Relaxed structures: LaAu2ZnGa

In LaAu2ZnGa, a fraction x of the Ga atoms was replaced by Sn. Every composition used one cell of 10 atoms with 2 of these sites, and the atoms and the lattice relaxed.

LaAu2ZnGa (F222), relaxed in optB88-vdW (SIESTA) (doubtful: it relaxed to a cell whose proportions differ from the given one's by over 8%):
{"group": "F222", "cell": {"a": 6.025, "b": 6.026, "c": 11.918}, "sites": [["Au", "8g", 0, 0, 0.3839], ["Ga", "4c", 0.25, 0.25, 0.25], ["La", "4a", 0, 0, 0], ["Zn", "4d", 0.25, 0.25, 0.75]]}

La2Au4Zn2GaSn (C222), relaxed in r2SCAN (our DFT code):
{"group": "C222", "cell": {"a": 6.208, "b": 11.358, "c": 6.185}, "sites": [["Au", "8l", 0.2377, 0.1301, 0.2615], ["Ga", "2d", 0, 0, 0.5], ["La", "4k", 0.25, 0.25, 0.7495], ["Sn", "2b", 0, 0.5, 0], ["Zn", "2a", 0, 0, 0], ["Zn", "2c", 0, 0.5, 0.5]]}

La2Au4Zn2GaSn (C222), relaxed in mBEEF (VASP):
{"group": "C222", "cell": {"a": 6.129, "b": 11.38, "c": 6.149}, "sites": [["Au", "8l", 0.2389, 0.1314, 0.2608], ["Ga", "2d", 0, 0, 0.5], ["La", "4k", 0.25, 0.25, 0.7487], ["Sn", "2b", 0, 0.5, 0], ["Zn", "2a", 0, 0, 0], ["Zn", "2c", 0, 0.5, 0.5]]}

La2Au4Zn2GaSn (C222), relaxed in HSE06 (our DFT code):
{"group": "C222", "cell": {"a": 6.212, "b": 11.464, "c": 6.176}, "sites": [["Au", "8l", 0.2385, 0.1311, 0.2608], ["Ga", "2d", 0, 0, 0.5], ["La", "4k", 0.25, 0.25, 0.7506], ["Sn", "2b", 0, 0.5, 0], ["Zn", "2a", 0, 0, 0], ["Zn", "2c", 0, 0.5, 0.5]]}

La2Au4Zn2GaSn (C222), relaxed in optB88-vdW (SIESTA):
{"group": "C222", "cell": {"a": 6.081, "b": 12.16, "c": 6.062}, "sites": [["Au", "8l", 0.2357, 0.1374, 0.263], ["Ga", "2d", 0, 0, 0.5], ["La", "4k", 0.25, 0.25, 0.7535], ["Sn", "2b", 0, 0.5, 0], ["Zn", "2a", 0, 0, 0], ["Zn", "2c", 0, 0.5, 0.5]]}

LaAu2ZnSn (F222), relaxed in PBEsol (our DFT code) (doubtful):
{"group": "F222", "cell": {"a": 6.022, "b": 6.026, "c": 12.075}, "sites": [["Au", "8g", 0, 0, 0.3891], ["La", "4a", 0, 0, 0], ["Sn", "4c", 0.25, 0.25, 0.25], ["Zn", "4d", 0.25, 0.25, 0.75]]}

LaAu2ZnSn (F222), relaxed in r2SCAN (our DFT code):
{"group": "F222", "cell": {"a": 6.119, "b": 6.124, "c": 12.016}, "sites": [["Au", "8g", 0, 0, 0.3872], ["La", "4a", 0, 0, 0], ["Sn", "4c", 0.25, 0.25, 0.25], ["Zn", "4d", 0.25, 0.25, 0.75]]}

LaAu2ZnSn (F222), relaxed in HSE06 (our DFT code):
{"group": "F222", "cell": {"a": 6.103, "b": 6.106, "c": 12.148}, "sites": [["Au", "8g", 0, 0, 0.3883], ["La", "4a", 0, 0, 0], ["Sn", "4c", 0.25, 0.25, 0.25], ["Zn", "4d", 0.25, 0.25, 0.75]]}

LaAu2ZnSn (F222), relaxed in optB88-vdW (SIESTA):
{"group": "F222", "cell": {"a": 6.081, "b": 6.083, "c": 12.537}, "sites": [["Au", "8g", 0, 0, 0.3918], ["La", "4a", 0, 0, 0], ["Sn", "4c", 0.25, 0.25, 0.25], ["Zn", "4d", 0.25, 0.25, 0.75]]}
